Relaxed structures: UOs3B2

One point defect at a time was put into UOs3B2: Os vacancy; U-on-Os antisite; Os-on-U antisite. The perfect cell has 36 atoms. In each cell the atoms and the lattice relaxed.

UOs3B2 (P6/mmm), spin-polarized, relaxed in PBEsol:
{"group": "P6/mmm", "cell": {"a": 5.509, "c": 2.948}, "sites": [["B", "2c", "1/3", "2/3", 0], ["Os", "3g", 0, 0.5, 0.5], ["U", "1a", 0, 0, 0]]}

A neutral Os vacancy in UOs3B2 (P6/mmm), 36-atom cell, spin-polarized, relaxed in PBEsol:
{"group": "C2/m", "cell": {"a": 13.088, "b": 9.373, "c": 8.088, "beta": 112.68}, "sites": [["B", "8j", 0.0823, 0.1699, 0.9164], ["B", "8j", 0.0842, 0.3557, 0.4199], ["B", "8j", 0.2461, 0.1721, 0.7483], ["Os", "2a", 0, 0, 0], ["Os", "4e", 0.25, 0.25, 0], ["Os", "4f", 0.25, 0.25, 0.5], ["Os", "4i", 0.1591, 0, 0.8223], ["Os", "4i", 0.1762, 0.5, 0.3302], ["Os", "8j", 0.0801, 0.2629, 0.6621], ["Os", "8j", 0.0839, 0.2529, 0.1673], ["U", "4i", 0.0758, 0.5, 0.9026], ["U", "4i", 0.0783, 0, 0.4054], ["U", "4i", 0.2482, 0.5, 0.7441]]}

A neutral U-on-Os antisite in UOs3B2 (P6/mmm), 36-atom cell, spin-polarized, relaxed in PBEsol:
36
Lattice="5.5927 0 5.8969 -2.7949 4.788 5.8956 -2.7949 -4.788 5.8956" pbc="T T T"
U 0.128 0.003 2.931
Os -1.473 -2.437 4.424
Os 2.838 0.003 4.373
Os -1.473 2.443 4.424
B -0.151 -3.156 5.898
B 2.765 -1.584 5.898
U -0.046 0.003 5.866
B 2.765 1.591 5.898
B -0.151 3.162 5.898
U 5.4 0.003 5.958
Os -1.477 -2.438 7.368
Os 1.289 -2.309 7.384
Os -2.777 0.003 7.374
Os 2.865 0.003 7.392
Os 1.289 2.315 7.384
Os -1.477 2.444 7.368
B 2.756 -1.606 8.846
B 2.756 1.612 8.846
B -0.159 -3.131 8.881
B -2.841 -1.597 8.864
U -0.199 0.003 8.854
B -2.841 1.603 8.864
B -0.159 3.138 8.881
Os 1.324 -2.349 10.304
Os 2.838 0.003 10.275
Os 1.324 2.355 10.304
Os -1.489 -2.448 10.365
Os -2.737 0.003 10.416
Os -1.489 2.454 10.365
U 0.318 0.003 11.629
B 2.738 -1.598 11.779
B 2.738 1.604 11.779
Os 1.356 -2.378 13.273
U -1.749 0.003 13.298
Os 1.356 2.385 13.273
U 0.307 0.003 14.923

A neutral Os-on-U antisite in UOs3B2 (P6/mmm), 36-atom cell, spin-polarized, relaxed in PBEsol:
{"group": "R3m", "cell": {"a": 9.5, "c": 17.634}, "sites": [["B", "18c", 0.0016, 0.3349, 0.8331], ["B", "18c", 0.0038, 0.3339, 0.3331], ["Os", "3a", 0, 0, 0.9985], ["Os", "9b", 0.0208, 0.5104, 0.4167], ["Os", "9b", 0.0221, 0.5111, 0.2501], ["Os", "9b", 0.0242, 0.5121, 0.9154], ["Os", "9b", 0.0251, 0.5125, 0.0839], ["Os", "9b", 0.0335, 0.5167, 0.7469], ["Os", "9b", 0.0339, 0.5169, 0.5856], ["U", "3a", 0, 0, 0.1628], ["U", "3a", 0, 0, 0.3299], ["U", "3a", 0, 0, 0.5018], ["U", "3a", 0, 0, 0.671], ["U", "3a", 0, 0, 0.8338]]}
